Monoclinic RbFePO4 from first principles

The starting structure is that of RbZnPO4 (P21), with Zn replaced by Fe.

VASP relaxed the atoms and the lattice in PBE+U, with PBE PAW potentials (O, P, Fe_pv, Rb_sv), a 520 eV cutoff, Gaussian smearing of 0.05 eV, U = 5.3 eV on Fe d and 3×4×3 k-points along the computed cell's own vectors. r2SCAN was run once at that geometry, with no U, from the same starting spins. The spins are collinear and spin–orbit coupling is left out, so no moment has an orbital part. An atom's moment is the part within a sphere round it, so the atoms' moments needn't add up to the cell's. In a test, such moments on V to Ni lay typically 0.2 to 0.4 μB from measured ordered moments. In a test, a search of spin orders like the one below ended with antiparallel spins for three in four known antiferromagnets, and with parallel ones for seven in eight ferromagnets.

Computing times, on virtual CPUs of a shared Intel Xeon server
Method | k-points | Work | Runs | Total CPU time
PBE+U (VASP) | 3×4×3 | 1 cell of 28 atoms, relaxed | 13 | 53 h
r2SCAN (VASP) | 3×4×3 | 1 cell of 28 atoms, fixed geometry | 1 | 2.1 h
A total includes any relaxation, mostly from another method's geometry, and further runs for band edges, spin states, other properties or references, whose cells and meshes can differ.

The PBE+U formation energy is against the pure elements, each relaxed by the same method but with no U on Fe. It includes the fitted corrections of Wang et al. (2021) that the Materials Project uses: −0.687 eV for each O and −2.256 eV for each Fe. In a test on known compounds, such values lay typically 0.05 eV per atom from measured enthalpies, and over 0.18 in one case of ten. It doesn't show whether the crystal is stable against other compounds.

The crystal is monoclinic (P21). Its 28-atom cell in fractional coordinates:
a, b, c = 9.128, 5.474, 9.135 Å; α, β, γ = 90°, 91.12°, 90°
O 0.1767 0.2232 0.2517
O 0.8233 0.7232 0.7483
O 0.2578 0.0366 0.4957
O 0.7422 0.5366 0.5043
O 0.304 0.4893 0.4489
O 0.696 0.9893 0.5511
O 0.0504 0.3616 0.4849
O 0.9496 0.8616 0.5151
O 0.2791 0.6427 0.047
O 0.7209 0.1427 0.953
O 0.2784 0.0595 0.9245
O 0.7216 0.5595 0.0755
O 0.5359 0.2369 0.1521
O 0.4641 0.7369 0.8479
O 0.805 0.1862 0.2179
O 0.195 0.6862 0.7821
P 0.3055 0.7814 0.9009
P 0.6945 0.2814 0.0991
P 0.1995 0.2692 0.4189
P 0.8005 0.7692 0.5811
Fe 0.675 0.7872 0.9057
Fe 0.325 0.2872 0.0943
Fe 0.1577 0.7169 0.5669
Fe 0.8423 0.2169 0.4331
Rb 0.5121 0.7763 0.3148
Rb 0.4879 0.2763 0.6852
Rb 0.997 0.246 0.8045
Rb 0.003 0.746 0.1955

Spin moments in μB, in the same order of atoms:
PBE+U: −0.02 0.02 0.02 −0.02 0.02 −0.02 0.00 0.00 −0.02 0.02 −0.02 0.02 −0.02 0.02 −0.03 0.03 0.00 0.00 0.00 0.00 3.73 −3.73 3.73 −3.73 0.00 0.00 0.00 0.00
r2SCAN: −0.04 0.04 0.04 −0.04 0.04 −0.04 0.00 0.00 −0.04 0.04 −0.04 0.04 −0.04 0.04 −0.06 0.06 0.00 0.00 0.00 0.00 3.60 −3.60 3.61 −3.61 0.00 0.00 0.00 0.00

Property | Method and value
Net spin moment of the 28-atom cell | PBE+U gives 0.00 μB, r2SCAN gives 0.00 μB
Formation energy | PBE+U gives −2.444 eV/atom
Volume | PBE+U gives 16.30 Å³ per atom

In PBE+U the state given has antiparallel spins that cancel, and a gap at the computed k-points. Its spins started with sizes of 5 μB on Fe. The crystal was first relaxed from a start with parallel spins, and two other patterns of signs were then tried at that geometry. The lower lay 3 meV per atom of Fe below the first state, so it was relaxed in its turn and is the one given. The first had parallel spins, with a net moment of 16.00 μB for this cell. So small a difference leaves the true order open. The relaxation kept the symmetry of the atoms and their starting spins. Any distortions of under 0.02 Å were then averaged out.